Magnetic moments of CrMnSbO6 (P42nm)

The starting structure is that of FeVSbO6 (P42nm), with Fe replaced by Mn, and V replaced by Cr.

Method
VASP relaxed the atoms and the lattice in PBE+U, with PBE PAW potentials (O, Cr_pv, Mn_pv, Sb), a 520 eV cutoff, Gaussian smearing of 0.05 eV, U = 3.7 eV on Cr d, U = 3.9 eV on Mn d and 5×5×3 k-points along the computed cell's own vectors. r2SCAN was run once at that geometry, with no U, from the same starting spins. Its potential for Cr has the 3p shell in the core. The spins are collinear and spin–orbit coupling is left out, so no moment has an orbital part. An atom's moment is the part within a sphere round it, so the atoms' moments needn't add up to the cell's. In a test, such moments on V to Ni lay typically 0.2 to 0.4 μB from measured ordered moments. In a test, a search of spin orders like the one below ended with antiparallel spins for three in four known antiferromagnets, and with parallel ones for seven in eight ferromagnets.

Computing times, on virtual CPUs of a shared Intel Xeon server
Method | k-points | Work | Runs | Total CPU time
PBE+U (VASP) | 5×5×3 | 1 cell of 18 atoms, relaxed | 6 | 46 min
r2SCAN (VASP) | 5×5×3 | 1 cell of 18 atoms, fixed geometry | 1 | 18 min
A total includes any relaxation, mostly from another method's geometry, and further runs for band edges, spin states, other properties or references, whose cells and meshes can differ.

The PBE+U formation energy is against the pure elements, each relaxed by the same method but with no U on Cr or Mn. It includes the fitted corrections of Wang et al. (2021) that the Materials Project uses: −0.687 eV for each O, −1.999 eV for each Cr and −1.668 eV for each Mn. In a test on known compounds, such values lay typically 0.05 eV per atom from measured enthalpies, and over 0.18 in one case of ten. It doesn't show whether the crystal is stable against other compounds.

Structure
The crystal is tetragonal (P42nm). Its 18-atom cell in JSON:
{"lattice_angstrom": [[4.5982, 0.0, 0.0], [0.0, 4.5982, 0.0], [0.0, 0.0, 9.1529]], "species": ["O", "O", "O", "O", "O", "O", "O", "O", "O", "O", "O", "O", "Cr", "Cr", "Mn", "Mn", "Sb", "Sb"], "fractional": [[0.7007, 0.2993, 0.1669], [0.2993, 0.7007, 0.1669], [0.7993, 0.7993, 0.6669], [0.2007, 0.2007, 0.6669], [0.6907, 0.3093, 0.5047], [0.3093, 0.6907, 0.5047], [0.8093, 0.8093, 0.0047], [0.1907, 0.1907, 0.0047], [0.6898, 0.3102, 0.8285], [0.3102, 0.6898, 0.8285], [0.8102, 0.8102, 0.3285], [0.1898, 0.1898, 0.3285], [0.5, 0.5, 0.9995], [0.0, 0.0, 0.4995], [0.0, 0.0, 0.1676], [0.5, 0.5, 0.6676], [0.0, 0.0, 0.8328], [0.5, 0.5, 0.3328]]}

Spin moments in μB, in the same order of atoms:
PBE+U: 0.01 0.01 −0.01 −0.01 0.00 0.00 0.00 0.00 −0.02 −0.02 0.02 0.02 2.90 −2.90 −3.06 3.06 0.00 0.00
r2SCAN: 0.00 0.00 0.00 0.00 0.01 0.01 −0.01 −0.01 0.01 0.01 −0.01 −0.01 2.82 −2.82 −2.83 2.83 0.00 0.00

Results
Net spin moment of the 18-atom cell: PBE+U gives 0.00 μB, r2SCAN gives 0.00 μB
Formation energy: PBE+U gives −2.002 eV/atom
Volume: PBE+U gives 10.75 Å³ per atom

In PBE+U the state given has antiparallel spins that cancel, and a gap at the computed k-points. Its spins started with sizes of 4 μB on Cr and 5 μB on Mn. The crystal was first relaxed from a start with parallel spins, and two other patterns of signs were then tried at that geometry. The lower lay 1 meV per atom of Cr or Mn below the first state, so it was relaxed in its turn and is the one given. The first had parallel spins, with a net moment of 12.00 μB for this cell. So small a difference leaves the true order open. The relaxation kept the symmetry of the atoms and their starting spins. Any distortions of under 0.02 Å were then averaged out.